Relaxed structures: VO2

Superlattices of VO2 and TiO2 were built with (001) interfaces. Each has n planes of V and then n of Ti, and n was varied. Each stands free: its atoms and lattice relaxed, so the two kinds of layer share one in-plane lattice. The two pure crystals are given unstrained, in the same structure.

TiVO4 (Cmmm), 1 + 1 superlattice, spin-polarized, relaxed in PBEsol (VASP):
{"group": "Cmmm", "cell": {"a": 6.441, "b": 6.501, "c": 2.877}, "sites": [["O", "4h", 0.1997, 0, 0.5], ["O", "4i", 0, 0.3065, 0], ["Ti", "2a", 0, 0, 0], ["V", "2c", 0, 0.5, 0.5]]}

TiVO4 (P-421m), 2 + 2 superlattice, spin-polarized, relaxed in PBEsol (VASP):
{"group": "P-42_1m", "cell": {"a": 4.562, "c": 5.771}, "sites": [["O", "4e", 0.1961, 0.6961, 0.8698], ["O", "4e", 0.1999, 0.6999, 0.3823], ["Ti", "2c", 0, 0.5, 0.1208], ["V", "2c", 0, 0.5, 0.6178]]}
